Relaxed structures: Ag3In

In Ag3In, one Ag atom in 24 was replaced by Mg, Au or Pb. All runs used one cell of 32 atoms, in which the atoms and the lattice relaxed.

Mg substituting for Ag in Ag3In (Pm-3m), 1 in 24, relaxed in r2SCAN:
{"group": "P4/mmm", "cell": {"a": 8.499, "c": 8.148}, "sites": [["Ag", "1b", 0, 0, 0.5], ["Ag", "1c", 0.5, 0.5, 0], ["Ag", "1d", 0.5, 0.5, 0.5], ["Ag", "2e", 0, 0.5, 0.5], ["Ag", "2f", 0, 0.5, 0], ["Ag", "8s", 0, 0.2493, 0.2476], ["Ag", "8t", 0.2498, 0.5, 0.2521], ["In", "4j", 0.2543, 0.2543, 0], ["In", "4k", 0.2486, 0.2486, 0.5], ["Mg", "1a", 0, 0, 0]]}

Mg substituting for Ag in Ag3In (Pm-3m), 1 in 24, relaxed in PBEsol:
{"group": "P4/mmm", "cell": {"a": 8.411, "c": 8.048}, "sites": [["Ag", "1b", 0, 0, 0.5], ["Ag", "1c", 0.5, 0.5, 0], ["Ag", "1d", 0.5, 0.5, 0.5], ["Ag", "2e", 0, 0.5, 0.5], ["Ag", "2f", 0, 0.5, 0], ["Ag", "8s", 0, 0.2495, 0.2474], ["Ag", "8t", 0.2496, 0.5, 0.2525], ["In", "4j", 0.255, 0.255, 0], ["In", "4k", 0.2485, 0.2485, 0.5], ["Mg", "1a", 0, 0, 0]]}

Au substituting for Ag in Ag3In (Pm-3m), 1 in 24, relaxed in r2SCAN:
{"group": "P4/mmm", "cell": {"a": 8.318, "c": 8.479}, "sites": [["Ag", "1b", 0, 0, 0.5], ["Ag", "1c", 0.5, 0.5, 0], ["Ag", "1d", 0.5, 0.5, 0.5], ["Ag", "2e", 0, 0.5, 0.5], ["Ag", "2f", 0, 0.5, 0], ["Ag", "8s", 0, 0.2509, 0.2518], ["Ag", "8t", 0.2503, 0.5, 0.2491], ["Au", "1a", 0, 0, 0], ["In", "4j", 0.2481, 0.2481, 0], ["In", "4k", 0.2503, 0.2503, 0.5]]}

Au substituting for Ag in Ag3In (Pm-3m), 1 in 24, relaxed in PBEsol:
{"group": "P4/mmm", "cell": {"a": 8.239, "c": 8.357}, "sites": [["Ag", "1b", 0, 0, 0.5], ["Ag", "1c", 0.5, 0.5, 0], ["Ag", "1d", 0.5, 0.5, 0.5], ["Ag", "2e", 0, 0.5, 0.5], ["Ag", "2f", 0, 0.5, 0], ["Ag", "8s", 0, 0.2506, 0.2512], ["Ag", "8t", 0.2501, 0.5, 0.2494], ["Au", "1a", 0, 0, 0], ["In", "4j", 0.2489, 0.2489, 0], ["In", "4k", 0.2502, 0.2502, 0.5]]}

Pb substituting for Ag in Ag3In (Pm-3m), 1 in 24, relaxed in r2SCAN:
{"group": "P4/mmm", "cell": {"a": 8.581, "c": 8.171}, "sites": [["Ag", "1b", 0, 0, 0.5], ["Ag", "1c", 0.5, 0.5, 0], ["Ag", "1d", 0.5, 0.5, 0.5], ["Ag", "2e", 0, 0.5, 0.5], ["Ag", "2f", 0, 0.5, 0], ["Ag", "8s", 0, 0.2591, 0.2541], ["Ag", "8t", 0.2511, 0.5, 0.254], ["In", "4j", 0.26, 0.26, 0], ["In", "4k", 0.249, 0.249, 0.5], ["Pb", "1a", 0, 0, 0]]}

Pb substituting for Ag in Ag3In (Pm-3m), 1 in 24, relaxed in PBEsol:
{"group": "P4/mmm", "cell": {"a": 8.491, "c": 8.056}, "sites": [["Ag", "1b", 0, 0, 0.5], ["Ag", "1c", 0.5, 0.5, 0], ["Ag", "1d", 0.5, 0.5, 0.5], ["Ag", "2e", 0, 0.5, 0.5], ["Ag", "2f", 0, 0.5, 0], ["Ag", "8s", 0, 0.2586, 0.2534], ["Ag", "8t", 0.2511, 0.5, 0.2542], ["In", "4j", 0.2602, 0.2602, 0], ["In", "4k", 0.2485, 0.2485, 0.5], ["Pb", "1a", 0, 0, 0]]}
